Crystal record: TaWAl2N4 (P3m1)

TaWAl2N4 was derived from WAlN2 (P3m1; itself made from WN by substitution) by making a 2 + 2 superlattice of W and Mo (0001) planes (on the ordered crystal's own axes), then replacing Mo by Ta.

How was it computed?
We optimised the atoms and lattice with plane-wave PBEsol in VASP, keeping the symmetry. For comparison we relaxed it with the machine-learned potential PET-MAD-S 1.6.

Computing times, on virtual CPUs of a shared server
Method | k-points | One run
PBEsol (VASP) | 12×12×2 | 3.1 min on 4 CPUs
r2SCAN+rVV10 (VASP) | 12×12×2 | 8.5 min on 12 CPUs
PET-MAD-S 1.6 | n/a | under 1 s on 1 CPU
One run is the wall time to compute the 16-atom cell from scratch, at fixed geometry with those k-points, plus any analysis of its bands, orbitals and charges, which differs between methods.

The density of states is a broadened average over interpolated bands, and can be 20% or more from the value at the Fermi level itself.

Where are the atoms?
The crystal is trigonal, P3m1 (No. 156), with a = 3.037 Å, c = 22.816 Å. Its sites are N 1c (2/3, 1/3, 0.0113), 1c (2/3, 1/3, 0.2626), 1c (2/3, 1/3, 0.5104), 1c (2/3, 1/3, 0.7609), 1b (1/3, 2/3, 0.1223), 1b (1/3, 2/3, 0.3737), 1b (1/3, 2/3, 0.6191), 1b (1/3, 2/3, 0.8707); Al 1c (2/3, 1/3, 0.0928), 1c (2/3, 1/3, 0.3440), 1c (2/3, 1/3, 0.5955), 1c (2/3, 1/3, 0.8433); Ta 1b (1/3, 2/3, 0.2112), 1b (1/3, 2/3, 0.4638); W 1b (1/3, 2/3, 0.7092), 1b (1/3, 2/3, 0.9593).

What does the calculation predict?
Property | Method and value
Formation energy (eV/atom) | PBEsol gives −0.854, PET-MAD-S 1.6 gives −0.954
Volume per atom (Å³) | PBEsol gives 11.39, PET-MAD-S 1.6 gives 11.41
Bulk modulus (GPa) | PET-MAD-S 1.6 gives 240
Density of states within 0.4 eV of E_F (states/eV per atom) | PBEsol gives 0.53

It has no band gap in PBEsol, and the states at the Fermi level are mainly W d, Ta d and N p.

What is known of its stability?
At 0 K, PET-MAD-S 1.6 finds no imaginary vibration in a supercell of 64 atoms.